Relaxed structures: TiMo3Te8

In TiMo3Te8, every Te atom was replaced by S or Se. Each began in the structure of TiMo3Te8, and the atoms and the lattice relaxed within its symmetry.

TiMo3Te8 (P-6m2), relaxed in rVV10:
{"group": "P-6m2", "cell": {"a": 3.642, "c": 28.205}, "sites": [["Mo", "1b", 0, 0, 0.5], ["Mo", "2h", "1/3", "2/3", 0.2502], ["Te", "2g", 0, 0, 0.1861], ["Te", "2g", 0, 0, 0.3143], ["Te", "2h", "1/3", "2/3", 0.0649], ["Te", "2h", "1/3", "2/3", 0.4359], ["Ti", "1a", 0, 0, 0]]}

TiMo3S8 (P-6m2), relaxed in rVV10:
{"group": "P-6m2", "cell": {"a": 3.25, "c": 24.634}, "sites": [["Mo", "1b", 0, 0, 0.5], ["Mo", "2h", "1/3", "2/3", 0.2497], ["S", "2g", 0, 0, 0.1862], ["S", "2g", 0, 0, 0.3132], ["S", "2h", "1/3", "2/3", 0.0626], ["S", "2h", "1/3", "2/3", 0.4365], ["Ti", "1a", 0, 0, 0]]}

TiMo3Se8 (P-6m2), relaxed in rVV10:
{"group": "P-6m2", "cell": {"a": 3.397, "c": 26.014}, "sites": [["Mo", "1b", 0, 0, 0.5], ["Mo", "2h", "1/3", "2/3", 0.25], ["Se", "2g", 0, 0, 0.1857], ["Se", "2g", 0, 0, 0.3142], ["Se", "2h", "1/3", "2/3", 0.0637], ["Se", "2h", "1/3", "2/3", 0.4357], ["Ti", "1a", 0, 0, 0]]}
